Relaxed structures: MoSSe

Biaxial strain was applied to a sheet of MoSSe in its plane. Positive strain is tensile. Only the atoms relaxed in the strained cells.

A sheet of MoSSe, relaxed in optB86b-vdW (VASP):
6
Lattice="5.586 0 0 0 3.2295 0 0 0 16.3765" pbc="T T F"
Se 0.934 1.615 6.492
S 3.721 0 6.633
Mo 5.555 0 8.187
Mo 2.824 1.615 8.187
S 3.721 0 9.74
Se 0.934 1.615 9.881

A sheet of MoSSe, relaxed in rSCAN (VASP):
6
Lattice="5.6151 0 0 0 3.2456 0 0 0 16.3765" pbc="T T F"
Se 0.939 1.623 6.514
S 3.741 0 6.65
Mo 5.582 0 8.187
Mo 2.84 1.623 8.187
S 3.741 0 9.723
Se 0.939 1.623 9.86

A sheet of MoSSe, relaxed in LDA (CP2K):
6
Lattice="5.5234 0 0 0 3.1924 0 0 0 16.3765" pbc="T T F"
Se 0.923 1.596 6.506
S 3.68 0 6.646
Mo 5.493 0 8.187
Mo 2.791 1.596 8.187
S 3.68 0 9.728
Se 0.923 1.596 9.867

A sheet of MoSSe, -2% biaxial strain in its plane, relaxed in r2SCAN (VASP):
6
Lattice="5.5122 0 0 0 3.1856 0 0 0 16.3765" pbc="T T F"
Se 0.921 1.593 6.488
S 3.673 0 6.631
Mo 5.485 0 8.187
Mo 2.783 1.593 8.187
S 3.673 0 9.742
Se 0.921 1.593 9.885

A sheet of MoSSe, -2% biaxial strain in its plane, relaxed in PBEsol (GPAW):
6
Lattice="5.4292 0 0 0 3.1388 0 0 0 16.3765" pbc="T T F"
Se 0.907 1.569 6.477
S 3.617 0 6.623
Mo 5.406 0 8.187
Mo 2.738 1.569 8.187
S 3.617 0 9.751
Se 0.907 1.569 9.896

A sheet of MoSSe, -2% biaxial strain in its plane, relaxed in rSCAN (VASP):
6
Lattice="5.5028 0 0 0 3.1807 0 0 0 16.3765" pbc="T T F"
Se 0.92 1.59 6.487
S 3.666 0 6.632
Mo 5.476 0 8.187
Mo 2.778 1.59 8.187
S 3.666 0 9.741
Se 0.92 1.59 9.886

A sheet of MoSSe, -1% biaxial strain in its plane, relaxed in r2SCAN (VASP):
6
Lattice="5.5685 0 0 0 3.2181 0 0 0 16.3765" pbc="T T F"
Se 0.931 1.609 6.501
S 3.71 0 6.64
Mo 5.538 0 8.187
Mo 2.814 1.609 8.187
S 3.71 0 9.733
Se 0.931 1.609 9.872

A sheet of MoSSe, -1% biaxial strain in its plane, relaxed in PBEsol (GPAW):
6
Lattice="5.4846 0 0 0 3.1708 0 0 0 16.3765" pbc="T T F"
Se 0.917 1.585 6.491
S 3.654 0 6.632
Mo 5.458 0 8.187
Mo 2.769 1.585 8.187
S 3.654 0 9.741
Se 0.917 1.585 9.882

A sheet of MoSSe, -1% biaxial strain in its plane, relaxed in rSCAN (VASP):
6
Lattice="5.559 0 0 0 3.2131 0 0 0 16.3765" pbc="T T F"
Se 0.929 1.607 6.501
S 3.704 0 6.641
Mo 5.529 0 8.187
Mo 2.809 1.607 8.187
S 3.704 0 9.732
Se 0.929 1.607 9.872

A sheet of MoSSe, +1% biaxial strain in its plane, relaxed in r2SCAN (VASP):
6
Lattice="5.681 0 0 0 3.2831 0 0 0 16.3765" pbc="T T F"
Se 0.95 1.642 6.527
S 3.785 0 6.657
Mo 5.644 0 8.187
Mo 2.877 1.642 8.187
S 3.785 0 9.716
Se 0.95 1.642 9.846

A sheet of MoSSe, +1% biaxial strain in its plane, relaxed in PBEsol (GPAW):
6
Lattice="5.5954 0 0 0 3.2349 0 0 0 16.3765" pbc="T T F"
Se 0.936 1.617 6.518
S 3.727 0 6.652
Mo 5.562 0 8.187
Mo 2.83 1.617 8.187
S 3.727 0 9.722
Se 0.936 1.617 9.855

A sheet of MoSSe, +1% biaxial strain in its plane, relaxed in rSCAN (VASP):
6
Lattice="5.6713 0 0 0 3.278 0 0 0 16.3765" pbc="T T F"
Se 0.948 1.639 6.526
S 3.778 0 6.659
Mo 5.635 0 8.187
Mo 2.871 1.639 8.187
S 3.778 0 9.714
Se 0.948 1.639 9.847

A sheet of MoSSe, +2% biaxial strain in its plane, relaxed in r2SCAN (VASP):
6
Lattice="5.7372 0 0 0 3.3156 0 0 0 16.3765" pbc="T T F"
Se 0.959 1.658 6.539
S 3.822 0 6.666
Mo 5.697 0 8.187
Mo 2.908 1.658 8.187
S 3.822 0 9.707
Se 0.959 1.658 9.834

A sheet of MoSSe, +2% biaxial strain in its plane, relaxed in PBEsol (GPAW):
6
Lattice="5.6508 0 0 0 3.2669 0 0 0 16.3765" pbc="T T F"
Se 0.945 1.633 6.531
S 3.764 0 6.661
Mo 5.615 0 8.187
Mo 2.861 1.633 8.187
S 3.764 0 9.712
Se 0.945 1.633 9.842

A sheet of MoSSe, +2% biaxial strain in its plane, relaxed in optB86b-vdW (VASP):
6
Lattice="5.6979 0 0 0 3.2943 0 0 0 16.3765" pbc="T T F"
Se 0.953 1.647 6.518
S 3.796 0 6.651
Mo 5.66 0 8.187
Mo 2.886 1.647 8.187
S 3.796 0 9.722
Se 0.953 1.647 9.855

A sheet of MoSSe, +2% biaxial strain in its plane, relaxed in rSCAN (VASP):
6
Lattice="5.7275 0 0 0 3.3105 0 0 0 16.3765" pbc="T T F"
Se 0.958 1.655 6.538
S 3.816 0 6.667
Mo 5.688 0 8.187
Mo 2.903 1.655 8.187
S 3.816 0 9.706
Se 0.958 1.655 9.835

A sheet of MoSSe, +2% biaxial strain in its plane, relaxed in LDA (CP2K):
6
Lattice="5.6342 0 0 0 3.2566 0 0 0 16.3765" pbc="T T F"
Se 0.942 1.628 6.533
S 3.754 0 6.664
Mo 5.597 0 8.187
Mo 2.854 1.628 8.187
S 3.754 0 9.709
Se 0.942 1.628 9.84
